Relaxed structures: In2Ga4P3As3

In In2Ga4P3As3, every As atom was replaced by Sb or Bi. Each began in the structure of In2Ga4P3As3, and the atoms and the lattice relaxed within its symmetry.

In2Ga4P3As3 (P3m1), relaxed in r2SCAN:
{"group": "P3m1", "cell": {"a": 4.033, "c": 19.86}, "sites": [["As", "1b", "1/3", "2/3", 0.2867], ["As", "1c", "2/3", "1/3", 0.4499], ["As", "1c", "2/3", "1/3", 0.9664], ["Ga", "1a", 0, 0, 0.0074], ["Ga", "1b", "1/3", "2/3", 0.163], ["Ga", "1b", "1/3", "2/3", 0.668], ["Ga", "1c", "2/3", "1/3", 0.3272], ["In", "1a", 0, 0, 0.503], ["In", "1c", "2/3", "1/3", 0.8337], ["P", "1a", 0, 0, 0.1265], ["P", "1a", 0, 0, 0.6315], ["P", "1b", "1/3", "2/3", 0.7867]]}

In2Ga4P3As3 (P3m1), relaxed in PBEsol:
{"group": "P3m1", "cell": {"a": 4.022, "c": 19.804}, "sites": [["As", "1b", "1/3", "2/3", 0.2866], ["As", "1c", "2/3", "1/3", 0.4501], ["As", "1c", "2/3", "1/3", 0.9662], ["Ga", "1a", 0, 0, 0.0072], ["Ga", "1b", "1/3", "2/3", 0.1627], ["Ga", "1b", "1/3", "2/3", 0.6679], ["Ga", "1c", "2/3", "1/3", 0.3272], ["In", "1a", 0, 0, 0.5035], ["In", "1c", "2/3", "1/3", 0.8336], ["P", "1a", 0, 0, 0.1264], ["P", "1a", 0, 0, 0.6317], ["P", "1b", "1/3", "2/3", 0.7867]]}

In2Ga4P3Sb3 (P3m1), relaxed in r2SCAN:
{"group": "P3m1", "cell": {"a": 4.199, "c": 20.709}, "sites": [["Ga", "1a", 0, 0, 0.0082], ["Ga", "1b", "1/3", "2/3", 0.1548], ["Ga", "1b", "1/3", "2/3", 0.6706], ["Ga", "1c", "2/3", "1/3", 0.3288], ["In", "1a", 0, 0, 0.5155], ["In", "1c", "2/3", "1/3", 0.8257], ["P", "1a", 0, 0, 0.1223], ["P", "1a", 0, 0, 0.6382], ["P", "1b", "1/3", "2/3", 0.7848], ["Sb", "1b", "1/3", "2/3", 0.2833], ["Sb", "1c", "2/3", "1/3", 0.4557], ["Sb", "1c", "2/3", "1/3", 0.9621]]}

In2Ga4P3Sb3 (P3m1), relaxed in PBEsol:
{"group": "P3m1", "cell": {"a": 4.18, "c": 20.64}, "sites": [["Ga", "1a", 0, 0, 0.0083], ["Ga", "1b", "1/3", "2/3", 0.154], ["Ga", "1b", "1/3", "2/3", 0.6706], ["Ga", "1c", "2/3", "1/3", 0.3287], ["In", "1a", 0, 0, 0.5162], ["In", "1c", "2/3", "1/3", 0.8258], ["P", "1a", 0, 0, 0.1224], ["P", "1a", 0, 0, 0.6387], ["P", "1b", "1/3", "2/3", 0.785], ["Sb", "1b", "1/3", "2/3", 0.2828], ["Sb", "1c", "2/3", "1/3", 0.4556], ["Sb", "1c", "2/3", "1/3", 0.9619]]}

In2Ga4P3Bi3 (P3m1), relaxed in PBEsol:
{"group": "P3m1", "cell": {"a": 4.235, "c": 21.178}, "sites": [["Bi", "1b", "1/3", "2/3", 0.2797], ["Bi", "1c", "2/3", "1/3", 0.4573], ["Bi", "1c", "2/3", "1/3", 0.9595], ["Ga", "1a", 0, 0, 0.0095], ["Ga", "1b", "1/3", "2/3", 0.149], ["Ga", "1b", "1/3", "2/3", 0.6727], ["Ga", "1c", "2/3", "1/3", 0.329], ["In", "1a", 0, 0, 0.5231], ["In", "1c", "2/3", "1/3", 0.8227], ["P", "1a", 0, 0, 0.1206], ["P", "1a", 0, 0, 0.6424], ["P", "1b", "1/3", "2/3", 0.7844]]}

In2Ga4P3Sb3 (P3m1), held on the lattice of In2Ga4P3As3, relaxed in r2SCAN:
{"group": "P3m1", "cell": {"a": 4.034, "c": 19.847}, "sites": [["Ga", "1a", 0, 0, 0.0087], ["Ga", "1b", "1/3", "2/3", 0.1535], ["Ga", "1b", "1/3", "2/3", 0.6698], ["Ga", "1c", "2/3", "1/3", 0.3281], ["In", "1a", 0, 0, 0.517], ["In", "1c", "2/3", "1/3", 0.8259], ["P", "1a", 0, 0, 0.1236], ["P", "1a", 0, 0, 0.6402], ["P", "1b", "1/3", "2/3", 0.785], ["Sb", "1b", "1/3", "2/3", 0.2819], ["Sb", "1c", "2/3", "1/3", 0.4545], ["Sb", "1c", "2/3", "1/3", 0.9618]]}

In2Ga4P3Sb3 (P3m1), held on the lattice of In2Ga4P3As3, relaxed in PBEsol:
{"group": "P3m1", "cell": {"a": 4.023, "c": 19.789}, "sites": [["Ga", "1a", 0, 0, 0.0087], ["Ga", "1b", "1/3", "2/3", 0.1525], ["Ga", "1b", "1/3", "2/3", 0.6697], ["Ga", "1c", "2/3", "1/3", 0.3279], ["In", "1a", 0, 0, 0.5179], ["In", "1c", "2/3", "1/3", 0.8258], ["P", "1a", 0, 0, 0.1238], ["P", "1a", 0, 0, 0.641], ["P", "1b", "1/3", "2/3", 0.7852], ["Sb", "1b", "1/3", "2/3", 0.2813], ["Sb", "1c", "2/3", "1/3", 0.4545], ["Sb", "1c", "2/3", "1/3", 0.9617]]}
